CuInNBr (Cc)

The starting structure is that of CuInSe2 (I-42d), with Se replaced by equal parts of N and Br in one ordered arrangement.

VASP relaxed the cell in PBE, with PBE PAW potentials (N, Cu, Br, In_d), a 520 eV cutoff, Gaussian smearing of 0.02 eV. That geometry also served for the hybrid HSE06 (VASP). A copy was also relaxed with the machine-learned potential PET-OMat-S.

Computing times, on virtual CPUs of a shared server
Method | k-points | One run
PBE (VASP) | 6×6×6 | 3.5 min on 4 CPUs
HSE06 (VASP) | 3×3×3 | 4.7 min on 12 CPUs
PET-OMat-S | n/a | under 1 s on 1 CPU
One run is the wall time to compute the 8-atom cell from scratch, at fixed geometry with those k-points, plus any analysis of its bands, orbitals and charges, which differs between methods.

The formation energy's elemental references include the Br2 molecule. In PBE, the valence edge lies off the points of symmetry and was only roughly located, which at times puts the hole mass 10% or more off.

The crystal is monoclinic (Cc). Its primitive cell in POSCAR format:
CuInNBr
1.0
4.3903 -4.1615 -0.1738
4.3903 4.1615 -0.1738
-4.6344 0 4.9801
N Cu Br In
2 2 2 2
Direct
0.1268 0.3779 0.254
0.3779 0.1268 0.754
0.7525 0.2373 0.0151
0.2373 0.7525 0.5151
0.5752 0.8514 0.2446
0.8514 0.5752 0.7446
0.2228 0.3562 0.9863
0.3562 0.2228 0.4863

In has 2 Br at 2.76 to 2.83 and 2 N at 2.11 to 2.12 Å.

Property | Method and value
Band gap (eV) | PBE gives 0.56, HSE06 gives 1.75
Formation energy (eV/atom) | PBE gives −0.089, PET-OMat-S gives −0.135
Volume per atom (Å³) | PBE gives 21.91, PET-OMat-S gives 21.77
Bulk modulus (GPa) | PET-OMat-S gives 37
Harmonic-mean electron mass (m_e) | PBE gives 0.441
Harmonic-mean hole mass (m_e) | PBE gives 1.62

In PBE the gap is indirect; the valence edge is mainly Cu d; the conduction edge is mainly Cu d and In s.

At 0 K, PET-OMat-S finds no imaginary vibration in a supercell of 64 atoms.